Relaxed structures: FeCo2Ga

Biaxial strain was applied to FeCo2Ga in the (001) plane. Positive strain is tensile. The atoms and the rest of the lattice relaxed, so that the only stress is the imposed one.

FeCo2Ga (Fm-3m), spin-polarized, relaxed in optB86b-vdW (VASP):
{"group": "Fm-3m", "cell": {"a": 5.669}, "sites": [["Co", "8c", 0.25, 0.25, 0.25], ["Fe", "4a", 0, 0, 0], ["Ga", "4b", 0, 0, 0.5]]}

FeCo2Ga (Fm-3m), spin-polarized, relaxed in HSE03 (our DFT code):
{"group": "Fm-3m", "cell": {"a": 5.779}, "sites": [["Co", "8c", 0.25, 0.25, 0.25], ["Fe", "4a", 0, 0, 0], ["Ga", "4b", 0, 0, 0.5]]}

FeCo2Ga (Fm-3m), +0.8% biaxial strain in the (001) plane, spin-polarized, relaxed in optB86b-vdW (VASP):
{"group": "I4/mmm", "cell": {"a": 4.04, "c": 5.613}, "sites": [["Co", "4d", 0, 0.5, 0.25], ["Fe", "2a", 0, 0, 0], ["Ga", "2b", 0, 0, 0.5]]}

FeCo2Ga (Fm-3m), +0.8% biaxial strain in the (001) plane, spin-polarized, relaxed in HSE03 (our DFT code):
{"group": "I4/mmm", "cell": {"a": 4.118, "c": 5.729}, "sites": [["Co", "4d", 0, 0.5, 0.25], ["Fe", "2a", 0, 0, 0], ["Ga", "2b", 0, 0, 0.5]]}

FeCo2Ga (Fm-3m), +0.8% biaxial strain in the (001) plane, spin-polarized, relaxed in HSE06 (our DFT code):
{"group": "I4/mmm", "cell": {"a": 4.138, "c": 5.698}, "sites": [["Co", "4d", 0, 0.5, 0.25], ["Fe", "2a", 0, 0, 0], ["Ga", "2b", 0, 0, 0.5]]}

FeCo2Ga (Fm-3m), +1.6% biaxial strain in the (001) plane, spin-polarized, relaxed in optB86b-vdW (VASP):
{"group": "I4/mmm", "cell": {"a": 4.072, "c": 5.56}, "sites": [["Co", "4d", 0, 0.5, 0.25], ["Fe", "2a", 0, 0, 0], ["Ga", "2b", 0, 0, 0.5]]}

FeCo2Ga (Fm-3m), +1.6% biaxial strain in the (001) plane, spin-polarized, relaxed in HSE03 (our DFT code):
{"group": "I4/mmm", "cell": {"a": 4.15, "c": 5.704}, "sites": [["Co", "4d", 0, 0.5, 0.25], ["Fe", "2a", 0, 0, 0], ["Ga", "2b", 0, 0, 0.5]]}

FeCo2Ga (Fm-3m), +1.6% biaxial strain in the (001) plane, spin-polarized, relaxed in HSE06 (our DFT code):
{"group": "I4/mmm", "cell": {"a": 4.171, "c": 5.672}, "sites": [["Co", "4d", 0, 0.5, 0.25], ["Fe", "2a", 0, 0, 0], ["Ga", "2b", 0, 0, 0.5]]}

FeCo2Ga (Fm-3m), +2.4% biaxial strain in the (001) plane, spin-polarized, relaxed in r2SCAN (our DFT code):
{"group": "I4/mmm", "cell": {"a": 4.106, "c": 5.527}, "sites": [["Co", "4d", 0, 0.5, 0.25], ["Fe", "2a", 0, 0, 0], ["Ga", "2b", 0, 0, 0.5]]}

FeCo2Ga (Fm-3m), +2.4% biaxial strain in the (001) plane, spin-polarized, relaxed in PBEsol (our DFT code):
{"group": "I4/mmm", "cell": {"a": 4.081, "c": 5.477}, "sites": [["Co", "4d", 0, 0.5, 0.25], ["Fe", "2a", 0, 0, 0], ["Ga", "2b", 0, 0, 0.5]]}

FeCo2Ga (Fm-3m), +2.4% biaxial strain in the (001) plane, spin-polarized, relaxed in optB86b-vdW (VASP):
{"group": "I4/mmm", "cell": {"a": 4.105, "c": 5.509}, "sites": [["Co", "4d", 0, 0.5, 0.25], ["Fe", "2a", 0, 0, 0], ["Ga", "2b", 0, 0, 0.5]]}

FeCo2Ga (Fm-3m), +2.4% biaxial strain in the (001) plane, spin-polarized, relaxed in mBEEF (VASP):
{"group": "I4/mmm", "cell": {"a": 4.096, "c": 5.52}, "sites": [["Co", "4d", 0, 0.5, 0.25], ["Fe", "2a", 0, 0, 0], ["Ga", "2b", 0, 0, 0.5]]}

FeCo2Ga (Fm-3m), +2.4% biaxial strain in the (001) plane, spin-polarized, relaxed in HSE03 (our DFT code):
{"group": "I4/mmm", "cell": {"a": 4.183, "c": 5.681}, "sites": [["Co", "4d", 0, 0.5, 0.25], ["Fe", "2a", 0, 0, 0], ["Ga", "2b", 0, 0, 0.5]]}

FeCo2Ga (Fm-3m), +2.4% biaxial strain in the (001) plane, spin-polarized, relaxed in HSE06 (our DFT code):
{"group": "I4/mmm", "cell": {"a": 4.204, "c": 5.659}, "sites": [["Co", "4d", 0, 0.5, 0.25], ["Fe", "2a", 0, 0, 0], ["Ga", "2b", 0, 0, 0.5]]}

FeCo2Ga (Fm-3m), +2.4% biaxial strain in the (001) plane, other dimensions held, spin-polarized, relaxed in r2SCAN (our DFT code):
{"group": "I4/mmm", "cell": {"a": 4.106, "c": 5.671}, "sites": [["Co", "4d", 0, 0.5, 0.25], ["Fe", "2a", 0, 0, 0], ["Ga", "2b", 0, 0, 0.5]]}

FeCo2Ga (Fm-3m), +2.4% biaxial strain in the (001) plane, other dimensions held, spin-polarized, relaxed in PBEsol (our DFT code):
{"group": "I4/mmm", "cell": {"a": 4.081, "c": 5.636}, "sites": [["Co", "4d", 0, 0.5, 0.25], ["Fe", "2a", 0, 0, 0], ["Ga", "2b", 0, 0, 0.5]]}

FeCo2Ga (Fm-3m), +2.4% biaxial strain in the (001) plane, other dimensions held, spin-polarized, relaxed in optB86b-vdW (VASP):
{"group": "I4/mmm", "cell": {"a": 4.105, "c": 5.669}, "sites": [["Co", "4d", 0, 0.5, 0.25], ["Fe", "2a", 0, 0, 0], ["Ga", "2b", 0, 0, 0.5]]}

FeCo2Ga (Fm-3m), +2.4% biaxial strain in the (001) plane, other dimensions held, spin-polarized, relaxed in mBEEF (VASP):
{"group": "I4/mmm", "cell": {"a": 4.096, "c": 5.657}, "sites": [["Co", "4d", 0, 0.5, 0.25], ["Fe", "2a", 0, 0, 0], ["Ga", "2b", 0, 0, 0.5]]}

FeCo2Ga (Fm-3m), +2.4% biaxial strain in the (001) plane, other dimensions held, spin-polarized, relaxed in HSE03 (our DFT code):
{"group": "I4/mmm", "cell": {"a": 4.183, "c": 5.777}, "sites": [["Co", "4d", 0, 0.5, 0.25], ["Fe", "2a", 0, 0, 0], ["Ga", "2b", 0, 0, 0.5]]}

FeCo2Ga (Fm-3m), +2.4% biaxial strain in the (001) plane, other dimensions held, spin-polarized, relaxed in HSE06 (our DFT code):
{"group": "I4/mmm", "cell": {"a": 4.204, "c": 5.806}, "sites": [["Co", "4d", 0, 0.5, 0.25], ["Fe", "2a", 0, 0, 0], ["Ga", "2b", 0, 0, 0.5]]}
